Relaxed structures: TiCoCu2

Biaxial strain was applied to TiCoCu2 in the (001) plane. Positive strain is tensile. The atoms and the rest of the lattice relaxed, so that the only stress is the imposed one.

TiCoCu2 (P4mm), +0.5% biaxial strain in the (001) plane, relaxed in PBEsol (VASP):
{"group": "P4mm", "cell": {"a": 3.053, "c": 5.226}, "sites": [["Co", "1a", 0, 0, 0.3827], ["Cu", "1a", 0, 0, 0.8934], ["Cu", "1b", 0.5, 0.5, 0.1188], ["Ti", "1b", 0.5, 0.5, 0.6051]]}

TiCoCu2 (P4mm), +1% biaxial strain in the (001) plane, relaxed in PBEsol (VASP):
{"group": "P4mm", "cell": {"a": 3.068, "c": 5.206}, "sites": [["Co", "1a", 0, 0, 0.3828], ["Cu", "1a", 0, 0, 0.8935], ["Cu", "1b", 0.5, 0.5, 0.1185], ["Ti", "1b", 0.5, 0.5, 0.6052]]}

TiCoCu2 (P4mm), +1.5% biaxial strain in the (001) plane, relaxed in PBEsol (VASP):
{"group": "P4mm", "cell": {"a": 3.083, "c": 5.187}, "sites": [["Co", "1a", 0, 0, 0.3829], ["Cu", "1a", 0, 0, 0.8937], ["Cu", "1b", 0.5, 0.5, 0.1182], ["Ti", "1b", 0.5, 0.5, 0.6052]]}

TiCoCu2 (P4mm), +1.5% biaxial strain in the (001) plane, other dimensions held, relaxed in PBEsol (VASP):
{"group": "P4mm", "cell": {"a": 3.083, "c": 5.248}, "sites": [["Co", "1a", 0, 0, 0.3834], ["Cu", "1a", 0, 0, 0.8935], ["Cu", "1b", 0.5, 0.5, 0.1186], ["Ti", "1b", 0.5, 0.5, 0.6045]]}
